Relaxed structures: Li3Co2VO6

One point defect at a time was put into Li3Co2VO6: Li vacancy (site 1 of 2); Li vacancy (site 2 of 2); O vacancy (next to 1 Co, 3 Li and 2 V). The perfect cell has 24 atoms. Its lattice was held, and the atoms relaxed.

A neutral Li vacancy (site 1 of 2) in Li3Co2VO6 (C2/m), 24-atom cell, spin-polarized, relaxed in PBEsol (VASP):
23
Lattice="0 5.6624 0 1.6434 -2.8312 -4.6988 -7.3662 -1.4156 0.01" pbc="T T T"
Li -3.186 -2.882 -4.668
Li 1.56 0.034 -4.668
Li -3.167 0.06 -4.651
O -4.891 -2.82 -3.411
O -4.917 0.012 -3.392
O -0.016 2.853 -3.446
O -2.452 -1.406 -3.334
O 0.046 -0.042 -3.341
O -2.493 1.414 -3.307
V 0.782 1.468 -2.37
Co -1.651 2.83 -2.352
Co -4.082 -1.406 -2.347
Co -1.64 0.001 -2.335
Co -4.096 1.424 -2.347
V -6.501 2.747 -2.312
O -3.282 0.03 -1.396
O -3.281 2.816 -1.391
O -5.718 -1.413 -1.278
O -0.849 1.423 -1.292
O -0.779 4.227 -1.345
O -5.694 1.392 -1.19
Li -0.068 -0.042 -0.043
Li -2.466 1.436 -0.021

A neutral Li vacancy (site 2 of 2) in Li3Co2VO6 (C2/m), 24-atom cell, spin-polarized, relaxed in PBEsol (VASP):
23
Lattice="0 5.6624 0 1.6434 -2.8312 -4.6988 -7.3662 -1.4156 0.01" pbc="T T T"
Li -3.334 -2.871 -4.63
Li -3.309 0.032 -4.634
O 0.003 0.001 -3.448
O -0.025 2.831 -3.409
O -4.875 -2.803 -3.339
O -2.465 -1.408 -3.344
O -4.877 -0.028 -3.341
O -2.479 1.409 -3.342
Co -1.648 2.83 -2.365
Co -4.075 -1.415 -2.324
V 0.822 -1.416 -2.349
Co -1.63 0.001 -2.349
Co -4.093 1.415 -2.339
V 0.822 1.416 -2.349
O -5.698 -1.415 -1.28
O -3.244 0.007 -1.347
O -0.846 1.443 -1.348
O -3.258 2.823 -1.345
O -0.848 4.219 -1.35
O -5.726 1.415 -1.241
Li -2.414 1.383 -0.055
Li -2.389 4.287 -0.058
Li 0 2.831 0

A neutral O vacancy (next to 1 Co, 3 Li and 2 V) in Li3Co2VO6 (C2/m), 24-atom cell, spin-polarized, relaxed in PBEsol (VASP):
23
Lattice="0 5.6624 0 1.6434 -2.8312 -4.6988 -7.3662 -1.4156 0.01" pbc="T T T"
Li -3.179 -2.908 -4.603
Li -3.172 0.079 -4.603
O -0.046 -0.012 -3.455
O -4.899 -2.829 -3.41
O -4.896 -0.004 -3.413
O -2.365 1.423 -3.396
O 0.041 2.838 -3.373
O -2.476 -1.422 -3.343
V -6.506 -2.786 -2.36
V -6.503 -0.044 -2.361
Co -4.085 -1.418 -2.349
Co -1.656 0.01 -2.347
Co -4.199 1.414 -2.341
Co -1.645 2.823 -2.34
O -3.298 0.034 -1.351
O -3.3 2.795 -1.359
O -0.815 1.411 -1.292
O -0.833 4.252 -1.284
O -5.674 -1.416 -1.194
Li -2.497 1.407 -0.062
Li -2.479 4.26 -0.054
Li -0.012 -0.002 -0.006
Li -0.135 2.833 -0.02
